Relaxed structures: RhAgCu2

In RhAgCu2, every Ag atom was replaced by Al or In. Each began in the structure of RhAgCu2, and the atoms and the lattice relaxed within its symmetry.

RhAgCu2 (Pmm2), relaxed in r2SCAN+SOC (our DFT code):
{"group": "Pmm2", "cell": {"a": 2.681, "b": 8.731, "c": 4.64}, "sites": [["Ag", "2g", 0, 0.2633, 0.0017], ["Cu", "1b", 0, 0.5, 0.3507], ["Cu", "1d", 0.5, 0.5, 0.8068], ["Cu", "2h", 0.5, 0.2523, 0.501], ["Rh", "1a", 0, 0, 0.6634], ["Rh", "1c", 0.5, 0, 0.1737]]}

RhAgCu2 (Pmm2), relaxed in HSE06 (our DFT code):
{"group": "Pmm2", "cell": {"a": 2.706, "b": 8.792, "c": 4.655}, "sites": [["Ag", "2g", 0, 0.2599, 0.0007], ["Cu", "1b", 0, 0.5, 0.3477], ["Cu", "1d", 0.5, 0.5, 0.8137], ["Cu", "2h", 0.5, 0.2503, 0.5009], ["Rh", "1a", 0, 0, 0.6596], ["Rh", "1c", 0.5, 0, 0.1756]]}

RhAgCu2 (Pmm2), relaxed in WC (SIESTA):
{"group": "Pmm2", "cell": {"a": 2.668, "b": 8.718, "c": 4.61}, "sites": [["Ag", "2g", 0, 0.2624, 0.0014], ["Cu", "1b", 0, 0.5, 0.3492], ["Cu", "1d", 0.5, 0.5, 0.8112], ["Cu", "2h", 0.5, 0.254, 0.5008], ["Rh", "1a", 0, 0, 0.6625], ["Rh", "1c", 0.5, 0, 0.1727]]}

RhAlCu2 (Pmm2), relaxed in PBEsol (our DFT code):
{"group": "Pmm2", "cell": {"a": 2.721, "b": 8.191, "c": 4.56}, "sites": [["Al", "2g", 0, 0.2436, 0.996], ["Cu", "1b", 0, 0.5, 0.3436], ["Cu", "1d", 0.5, 0.5, 0.849], ["Cu", "2h", 0.5, 0.2612, 0.501], ["Rh", "1a", 0, 0, 0.6482], ["Rh", "1c", 0.5, 0, 0.1654]]}

RhAlCu2 (Pmm2), relaxed in r2SCAN+SOC (our DFT code):
{"group": "Pmm2", "cell": {"a": 2.729, "b": 8.218, "c": 4.579}, "sites": [["Al", "2g", 0, 0.2428, 0.9952], ["Cu", "1b", 0, 0.5, 0.3426], ["Cu", "1d", 0.5, 0.5, 0.8506], ["Cu", "2h", 0.5, 0.2621, 0.5008], ["Rh", "1a", 0, 0, 0.6485], ["Rh", "1c", 0.5, 0, 0.1663]]}

RhAlCu2 (Pmm2), relaxed in WC (SIESTA):
{"group": "Pmm2", "cell": {"a": 2.723, "b": 8.235, "c": 4.554}, "sites": [["Al", "2g", 0, 0.245, 0.9954], ["Cu", "1b", 0, 0.5, 0.3482], ["Cu", "1d", 0.5, 0.5, 0.8512], ["Cu", "2h", 0.5, 0.2616, 0.5], ["Rh", "1a", 0, 0, 0.6467], ["Rh", "1c", 0.5, 0, 0.163]]}

RhInCu2 (Pmm2), relaxed in PBEsol (our DFT code):
{"group": "Pmm2", "cell": {"a": 2.833, "b": 8.507, "c": 4.716}, "sites": [["Cu", "1b", 0, 0.5, 0.3667], ["Cu", "1d", 0.5, 0.5, 0.8159], ["Cu", "2h", 0.5, 0.2567, 0.5], ["In", "2g", 0, 0.2529, 0.9992], ["Rh", "1a", 0, 0, 0.6441], ["Rh", "1c", 0.5, 0, 0.1747]]}

RhInCu2 (Pmm2), relaxed in r2SCAN+SOC (our DFT code):
{"group": "Pmm2", "cell": {"a": 2.856, "b": 8.54, "c": 4.738}, "sites": [["Cu", "1b", 0, 0.5, 0.3692], ["Cu", "1d", 0.5, 0.5, 0.8175], ["Cu", "2h", 0.5, 0.2573, 0.4996], ["In", "2g", 0, 0.2521, 0.9987], ["Rh", "1a", 0, 0, 0.6424], ["Rh", "1c", 0.5, 0, 0.1743]]}

RhInCu2 (Pmm2), relaxed in HSE06 (our DFT code):
{"group": "Pmm2", "cell": {"a": 2.856, "b": 8.657, "c": 4.747}, "sites": [["Cu", "1b", 0, 0.5, 0.3639], ["Cu", "1d", 0.5, 0.5, 0.831], ["Cu", "2h", 0.5, 0.2569, 0.4987], ["In", "2g", 0, 0.2464, 0.9961], ["Rh", "1a", 0, 0, 0.6395], ["Rh", "1c", 0.5, 0, 0.1761]]}

RhInCu2 (Pmm2), relaxed in WC (SIESTA):
{"group": "Pmm2", "cell": {"a": 2.833, "b": 8.547, "c": 4.732}, "sites": [["Cu", "1b", 0, 0.5, 0.3684], ["Cu", "1d", 0.5, 0.5, 0.8135], ["Cu", "2h", 0.5, 0.2576, 0.5001], ["In", "2g", 0, 0.2536, 0.9994], ["Rh", "1a", 0, 0, 0.6438], ["Rh", "1c", 0.5, 0, 0.1754]]}

RhInCu2 (Pmm2), held on the lattice of RhAgCu2, relaxed in r2SCAN (our DFT code):
{"group": "Pmm2", "cell": {"a": 2.681, "b": 8.732, "c": 4.64}, "sites": [["Cu", "1b", 0, 0.5, 0.3497], ["Cu", "1d", 0.5, 0.5, 0.8121], ["Cu", "2h", 0.5, 0.2577, 0.5005], ["In", "2g", 0, 0.2528, 0.0004], ["Rh", "1a", 0, 0, 0.656], ["Rh", "1c", 0.5, 0, 0.1805]]}

RhInCu2 (Pmm2), held on the lattice of RhAgCu2, relaxed in PBEsol (our DFT code):
{"group": "Pmm2", "cell": {"a": 2.666, "b": 8.69, "c": 4.603}, "sites": [["Cu", "1b", 0, 0.5, 0.3498], ["Cu", "1d", 0.5, 0.5, 0.8132], ["Cu", "2h", 0.5, 0.257, 0.5006], ["In", "2g", 0, 0.2536, 0.0006], ["Rh", "1a", 0, 0, 0.656], ["Rh", "1c", 0.5, 0, 0.1788]]}

RhInCu2 (Pmm2), held on the lattice of RhAgCu2, relaxed in r2SCAN+SOC (our DFT code):
{"group": "Pmm2", "cell": {"a": 2.681, "b": 8.731, "c": 4.64}, "sites": [["Cu", "1b", 0, 0.5, 0.3498], ["Cu", "1d", 0.5, 0.5, 0.8122], ["Cu", "2h", 0.5, 0.2577, 0.5005], ["In", "2g", 0, 0.253, 0.0004], ["Rh", "1a", 0, 0, 0.656], ["Rh", "1c", 0.5, 0, 0.1803]]}

RhInCu2 (Pmm2), held on the lattice of RhAgCu2, relaxed in WC (SIESTA):
{"group": "Pmm2", "cell": {"a": 2.669, "b": 8.718, "c": 4.609}, "sites": [["Cu", "1b", 0, 0.5, 0.3515], ["Cu", "1d", 0.5, 0.5, 0.8118], ["Cu", "2h", 0.5, 0.2579, 0.5003], ["In", "2g", 0, 0.2542, 0.0004], ["Rh", "1a", 0, 0, 0.6562], ["Rh", "1c", 0.5, 0, 0.179]]}
